Relaxed structures: Sc4IrPd3

One point defect at a time was put into Sc4IrPd3: Ir-on-Sc antisite (next to 4 Ir, 4 Pd and 6 Sc); Sc vacancy (next to 8 Pd and 6 Sc); Pd-on-Sc antisite (next to 8 Pd and 6 Sc). The perfect cell has 32 atoms. Its lattice was held, and the atoms relaxed.

Sc4IrPd3 (P4/mmm), relaxed in r2SCAN:
{"group": "P4/mmm", "cell": {"a": 3.22, "c": 13.519}, "sites": [["Ir", "1c", 0.5, 0.5, 0], ["Pd", "1d", 0.5, 0.5, 0.5], ["Pd", "2h", 0.5, 0.5, 0.2477], ["Sc", "2g", 0, 0, 0.1197], ["Sc", "2g", 0, 0, 0.3737]]}

Sc4IrPd3 (P4/mmm), relaxed in PBEsol:
{"group": "P4/mmm", "cell": {"a": 3.195, "c": 13.405}, "sites": [["Ir", "1c", 0.5, 0.5, 0], ["Pd", "1d", 0.5, 0.5, 0.5], ["Pd", "2h", 0.5, 0.5, 0.2476], ["Sc", "2g", 0, 0, 0.1197], ["Sc", "2g", 0, 0, 0.3736]]}

A neutral Ir-on-Sc antisite (next to 4 Ir, 4 Pd and 6 Sc) in Sc4IrPd3 (P4/mmm), 32-atom cell, relaxed in r2SCAN:
{"group": "I4mm", "cell": {"a": 6.44, "c": 27.038}, "sites": [["Ir", "2a", 0, 0, 0.0674], ["Ir", "8c", 0.2467, 0.2467, 0.0012], ["Pd", "8c", 0.2345, 0.2345, 0.6238], ["Pd", "8c", 0.2404, 0.2404, 0.2483], ["Pd", "8c", 0.2464, 0.2464, 0.8765], ["Sc", "2a", 0, 0, 0.1688], ["Sc", "2a", 0, 0, 0.3138], ["Sc", "2a", 0, 0, 0.4405], ["Sc", "2a", 0, 0, 0.5572], ["Sc", "2a", 0, 0, 0.6896], ["Sc", "2a", 0, 0, 0.8119], ["Sc", "2a", 0, 0, 0.9448], ["Sc", "4b", 0, 0.5, 0.0617], ["Sc", "4b", 0, 0.5, 0.1867], ["Sc", "4b", 0, 0.5, 0.313], ["Sc", "4b", 0, 0.5, 0.4419]]}

A neutral Ir-on-Sc antisite (next to 4 Ir, 4 Pd and 6 Sc) in Sc4IrPd3 (P4/mmm), 32-atom cell, relaxed in PBEsol:
{"group": "I4mm", "cell": {"a": 6.39, "c": 26.809}, "sites": [["Ir", "2a", 0, 0, 0.0672], ["Ir", "8c", 0.2469, 0.2469, 0.0013], ["Pd", "8c", 0.2348, 0.2348, 0.6238], ["Pd", "8c", 0.2403, 0.2403, 0.2483], ["Pd", "8c", 0.2461, 0.2461, 0.8765], ["Sc", "2a", 0, 0, 0.1699], ["Sc", "2a", 0, 0, 0.3139], ["Sc", "2a", 0, 0, 0.4402], ["Sc", "2a", 0, 0, 0.5572], ["Sc", "2a", 0, 0, 0.6897], ["Sc", "2a", 0, 0, 0.8119], ["Sc", "2a", 0, 0, 0.9447], ["Sc", "4b", 0, 0.5, 0.0617], ["Sc", "4b", 0, 0.5, 0.1864], ["Sc", "4b", 0, 0.5, 0.3129], ["Sc", "4b", 0, 0.5, 0.4418]]}

A neutral Sc vacancy (next to 8 Pd and 6 Sc) in Sc4IrPd3 (P4/mmm), 32-atom cell, relaxed in r2SCAN:
{"group": "I4mm", "cell": {"a": 6.44, "c": 27.038}, "sites": [["Ir", "8c", 0.2487, 0.2487, 0.0008], ["Pd", "8c", 0.2481, 0.2481, 0.6246], ["Pd", "8c", 0.2481, 0.2481, 0.3753], ["Pd", "8c", 0.2493, 0.2493, 0.7492], ["Sc", "2a", 0, 0, 0.0631], ["Sc", "2a", 0, 0, 0.3098], ["Sc", "2a", 0, 0, 0.4409], ["Sc", "2a", 0, 0, 0.5629], ["Sc", "2a", 0, 0, 0.6865], ["Sc", "2a", 0, 0, 0.8097], ["Sc", "2a", 0, 0, 0.9397], ["Sc", "4b", 0, 0.5, 0.0611], ["Sc", "4b", 0, 0.5, 0.1867], ["Sc", "4b", 0, 0.5, 0.3123], ["Sc", "4b", 0, 0.5, 0.4404]]}

A neutral Sc vacancy (next to 8 Pd and 6 Sc) in Sc4IrPd3 (P4/mmm), 32-atom cell, relaxed in PBEsol:
{"group": "I4mm", "cell": {"a": 6.39, "c": 26.809}, "sites": [["Ir", "8c", 0.2488, 0.2488, 0.0009], ["Pd", "8c", 0.2486, 0.2486, 0.3752], ["Pd", "8c", 0.249, 0.249, 0.6249], ["Pd", "8c", 0.2496, 0.2496, 0.2489], ["Sc", "2a", 0, 0, 0.0631], ["Sc", "2a", 0, 0, 0.3101], ["Sc", "2a", 0, 0, 0.4408], ["Sc", "2a", 0, 0, 0.563], ["Sc", "2a", 0, 0, 0.6866], ["Sc", "2a", 0, 0, 0.8096], ["Sc", "2a", 0, 0, 0.9397], ["Sc", "4b", 0, 0.5, 0.0613], ["Sc", "4b", 0, 0.5, 0.1867], ["Sc", "4b", 0, 0.5, 0.3121], ["Sc", "4b", 0, 0.5, 0.4403]]}

A neutral Pd-on-Sc antisite (next to 8 Pd and 6 Sc) in Sc4IrPd3 (P4/mmm), 32-atom cell, relaxed in r2SCAN:
{"group": "I4mm", "cell": {"a": 6.44, "c": 27.038}, "sites": [["Ir", "8c", 0.2481, 0.2481, 0.0005], ["Pd", "2a", 0, 0, 0.189], ["Pd", "8c", 0.2398, 0.2398, 0.7502], ["Pd", "8c", 0.2435, 0.2435, 0.3751], ["Pd", "8c", 0.2477, 0.2477, 0.6242], ["Sc", "2a", 0, 0, 0.0635], ["Sc", "2a", 0, 0, 0.3035], ["Sc", "2a", 0, 0, 0.4406], ["Sc", "2a", 0, 0, 0.5612], ["Sc", "2a", 0, 0, 0.6857], ["Sc", "2a", 0, 0, 0.8143], ["Sc", "2a", 0, 0, 0.9397], ["Sc", "4b", 0, 0.5, 0.0606], ["Sc", "4b", 0, 0.5, 0.1872], ["Sc", "4b", 0, 0.5, 0.3131], ["Sc", "4b", 0, 0.5, 0.4402]]}

A neutral Pd-on-Sc antisite (next to 8 Pd and 6 Sc) in Sc4IrPd3 (P4/mmm), 32-atom cell, relaxed in PBEsol:
{"group": "I4mm", "cell": {"a": 6.39, "c": 26.809}, "sites": [["Ir", "8c", 0.248, 0.248, 0.0006], ["Pd", "2a", 0, 0, 0.1892], ["Pd", "8c", 0.2392, 0.2392, 0.7501], ["Pd", "8c", 0.2431, 0.2431, 0.375], ["Pd", "8c", 0.2481, 0.2481, 0.6243], ["Sc", "2a", 0, 0, 0.0637], ["Sc", "2a", 0, 0, 0.303], ["Sc", "2a", 0, 0, 0.4406], ["Sc", "2a", 0, 0, 0.5611], ["Sc", "2a", 0, 0, 0.6856], ["Sc", "2a", 0, 0, 0.8147], ["Sc", "2a", 0, 0, 0.9396], ["Sc", "4b", 0, 0.5, 0.0607], ["Sc", "4b", 0, 0.5, 0.1873], ["Sc", "4b", 0, 0.5, 0.313], ["Sc", "4b", 0, 0.5, 0.4401]]}
